Relaxed structures: GaP

In GaP, one Ga atom in 18 was replaced by Nb, Rh or Ta. All runs used one cell of 36 atoms, in which the atoms and the lattice relaxed.

Nb substituting for Ga in GaP (P63mc), 1 in 18, spin-polarized, relaxed in r2SCAN (VASP):
{"group": "R3m", "cell": {"a": 11.569, "c": 19.063}, "sites": [["Ga", "3a", 0, 0, 0.1105], ["Ga", "3a", 0, 0, 0.4443], ["Ga", "9b", 0.1088, 0.5544, 0.6123], ["Ga", "9b", 0.1106, 0.5553, 0.2766], ["Ga", "9b", 0.1111, 0.2222, 0.2776], ["Ga", "18c", 0.0014, 0.3335, 0.1109], ["Nb", "3a", 0, 0, 0.7802], ["P", "3a", 0, 0, 0.3195], ["P", "3a", 0, 0, 0.6505], ["P", "3a", 0, 0, 0.9856], ["P", "9b", 0.103, 0.5515, 0.4883], ["P", "9b", 0.1108, 0.5554, 0.1523], ["P", "9b", 0.1111, 0.2221, 0.1529], ["P", "18c", 0.0009, 0.3339, 0.3199]]}

Nb substituting for Ga in GaP (P63mc), 1 in 18, spin-polarized, relaxed in PBEsol (VASP):
{"group": "R3m", "cell": {"a": 11.536, "c": 18.993}, "sites": [["Ga", "3a", 0, 0, 0.1101], ["Ga", "3a", 0, 0, 0.4443], ["Ga", "9b", 0.1088, 0.5544, 0.6122], ["Ga", "9b", 0.1107, 0.5554, 0.2769], ["Ga", "9b", 0.1111, 0.2221, 0.2776], ["Ga", "18c", 0.0016, 0.3337, 0.1108], ["Nb", "3a", 0, 0, 0.7806], ["P", "3a", 0, 0, 0.3195], ["P", "3a", 0, 0, 0.6519], ["P", "3a", 0, 0, 0.9853], ["P", "9b", 0.1044, 0.5522, 0.4879], ["P", "9b", 0.1109, 0.2219, 0.1529], ["P", "9b", 0.111, 0.5555, 0.1525], ["P", "18c", 0.001, 0.3339, 0.3198]]}

Rh substituting for Ga in GaP (P63mc), 1 in 18, relaxed in r2SCAN (VASP):
{"group": "R3m", "cell": {"a": 11.535, "c": 18.856}, "sites": [["Ga", "3a", 0, 0, 0.1099], ["Ga", "3a", 0, 0, 0.4448], ["Ga", "9b", 0.11, 0.2201, 0.6139], ["Ga", "9b", 0.1108, 0.2217, 0.2774], ["Ga", "9b", 0.1111, 0.2221, 0.9419], ["Ga", "18c", 0.001, 0.3338, 0.1111], ["P", "3a", 0, 0, 0.3199], ["P", "3a", 0, 0, 0.6634], ["P", "3a", 0, 0, 0.9847], ["P", "9b", 0.1105, 0.2209, 0.8157], ["P", "9b", 0.1106, 0.2212, 0.1526], ["P", "9b", 0.1107, 0.2215, 0.4878], ["P", "18c", 0.0011, 0.3338, 0.9858], ["Rh", "3a", 0, 0, 0.7839]]}

Rh substituting for Ga in GaP (P63mc), 1 in 18, relaxed in PBEsol (VASP):
{"group": "R3m", "cell": {"a": 11.496, "c": 18.826}, "sites": [["Ga", "3a", 0, 0, 0.1097], ["Ga", "3a", 0, 0, 0.4448], ["Ga", "9b", 0.1097, 0.2195, 0.6135], ["Ga", "9b", 0.1109, 0.2218, 0.2777], ["Ga", "9b", 0.1111, 0.2221, 0.9419], ["Ga", "18c", 0.0007, 0.3336, 0.1111], ["P", "3a", 0, 0, 0.32], ["P", "3a", 0, 0, 0.663], ["P", "3a", 0, 0, 0.9848], ["P", "9b", 0.1093, 0.2186, 0.816], ["P", "9b", 0.1105, 0.221, 0.1528], ["P", "9b", 0.1108, 0.2217, 0.4877], ["P", "18c", 0.0007, 0.3335, 0.9859], ["Rh", "3a", 0, 0, 0.7831]]}

Ta substituting for Ga in GaP (P63mc), 1 in 18, spin-polarized, relaxed in r2SCAN (VASP):
{"group": "R3m", "cell": {"a": 11.567, "c": 19.061}, "sites": [["Ga", "3a", 0, 0, 0.4439], ["Ga", "3a", 0, 0, 0.7776], ["Ga", "9b", 0.1091, 0.5545, 0.9456], ["Ga", "9b", 0.1104, 0.5552, 0.6101], ["Ga", "9b", 0.1111, 0.2222, 0.6109], ["Ga", "18c", 0.0014, 0.3335, 0.4442], ["P", "3a", 0, 0, 0.3191], ["P", "3a", 0, 0, 0.6529], ["P", "3a", 0, 0, 0.9845], ["P", "9b", 0.1048, 0.5524, 0.8213], ["P", "9b", 0.1109, 0.5555, 0.4857], ["P", "9b", 0.1111, 0.2221, 0.4863], ["P", "18c", 0.0009, 0.3338, 0.6532], ["Ta", "3a", 0, 0, 0.1133]]}

Ta substituting for Ga in GaP (P63mc), 1 in 18, spin-polarized, relaxed in PBEsol (VASP):
{"group": "R3m", "cell": {"a": 11.536, "c": 18.993}, "sites": [["Ga", "3a", 0, 0, 0.4436], ["Ga", "3a", 0, 0, 0.7776], ["Ga", "9b", 0.1091, 0.5545, 0.9456], ["Ga", "9b", 0.1104, 0.5552, 0.6103], ["Ga", "9b", 0.111, 0.2221, 0.6109], ["Ga", "18c", 0.0017, 0.3339, 0.4442], ["P", "3a", 0, 0, 0.3188], ["P", "3a", 0, 0, 0.6529], ["P", "3a", 0, 0, 0.9857], ["P", "9b", 0.1058, 0.5529, 0.821], ["P", "9b", 0.1109, 0.2219, 0.4862], ["P", "9b", 0.1111, 0.2222, 0.8192], ["P", "18c", 0.0009, 0.3338, 0.6531], ["Ta", "3a", 0, 0, 0.1137]]}
